Relaxed structures: KBr

In KBr, a fraction x of the K atoms was replaced by Rb. Every composition used one cell of 8 atoms with 4 of these sites, and the atoms and the lattice relaxed.

KBr (Fm-3m), relaxed in LAK (VASP):
{"group": "Fm-3m", "cell": {"a": 6.555}, "sites": [["Br", "4b", 0, 0, 0.5], ["K", "4a", 0, 0, 0]]}

KBr (Fm-3m), relaxed in PBE+D4 (CP2K):
{"group": "Fm-3m", "cell": {"a": 6.618}, "sites": [["Br", "4b", 0, 0, 0.5], ["K", "4a", 0, 0, 0]]}

RbK3Br4 (Pm-3m), relaxed in PBEsol (VASP):
{"group": "Pm-3m", "cell": {"a": 6.64}, "sites": [["Br", "1b", 0.5, 0.5, 0.5], ["Br", "3d", 0, 0, 0.5], ["K", "3c", 0, 0.5, 0.5], ["Rb", "1a", 0, 0, 0]]}

RbK3Br4 (Pm-3m), relaxed in PBE (GPAW):
{"group": "Pm-3m", "cell": {"a": 6.793}, "sites": [["Br", "1b", 0.5, 0.5, 0.5], ["Br", "3d", 0, 0, 0.5], ["K", "3c", 0, 0.5, 0.5], ["Rb", "1a", 0, 0, 0]]}

RbKBr2 (P4/mmm), relaxed in PBEsol (VASP):
{"group": "P4/mmm", "cell": {"a": 4.749, "c": 6.715}, "sites": [["Br", "1b", 0, 0, 0.5], ["Br", "1c", 0.5, 0.5, 0], ["K", "1d", 0.5, 0.5, 0.5], ["Rb", "1a", 0, 0, 0]]}

RbKBr2 (P4/mmm), relaxed in PBE (GPAW):
{"group": "P4/mmm", "cell": {"a": 4.861, "c": 6.874}, "sites": [["Br", "1b", 0, 0, 0.5], ["Br", "1c", 0.5, 0.5, 0], ["K", "1d", 0.5, 0.5, 0.5], ["Rb", "1a", 0, 0, 0]]}

RbKBr2 (P4/mmm), relaxed in LAK (VASP):
{"group": "P4/mmm", "cell": {"a": 4.763, "c": 6.735}, "sites": [["Br", "1b", 0, 0, 0.5], ["Br", "1c", 0.5, 0.5, 0], ["K", "1d", 0.5, 0.5, 0.5], ["Rb", "1a", 0, 0, 0]]}

RbKBr2 (P4/mmm), relaxed in PBE+D4 (CP2K):
{"group": "P4/mmm", "cell": {"a": 4.811, "c": 6.803}, "sites": [["Br", "1b", 0, 0, 0.5], ["Br", "1c", 0.5, 0.5, 0], ["K", "1d", 0.5, 0.5, 0.5], ["Rb", "1a", 0, 0, 0]]}

Rb3KBr4 (Pm-3m), relaxed in PBEsol (VASP):
{"group": "Pm-3m", "cell": {"a": 6.784}, "sites": [["Br", "1a", 0, 0, 0], ["Br", "3c", 0, 0.5, 0.5], ["K", "1b", 0.5, 0.5, 0.5], ["Rb", "3d", 0, 0, 0.5]]}

Rb3KBr4 (Pm-3m), relaxed in PBE (GPAW):
{"group": "Pm-3m", "cell": {"a": 6.949}, "sites": [["Br", "1a", 0, 0, 0], ["Br", "3c", 0, 0.5, 0.5], ["K", "1b", 0.5, 0.5, 0.5], ["Rb", "3d", 0, 0, 0.5]]}

RbBr (Fm-3m), relaxed in PBE+D4 (CP2K):
{"group": "Fm-3m", "cell": {"a": 6.956}, "sites": [["Br", "4b", 0, 0, 0.5], ["Rb", "4a", 0, 0, 0]]}
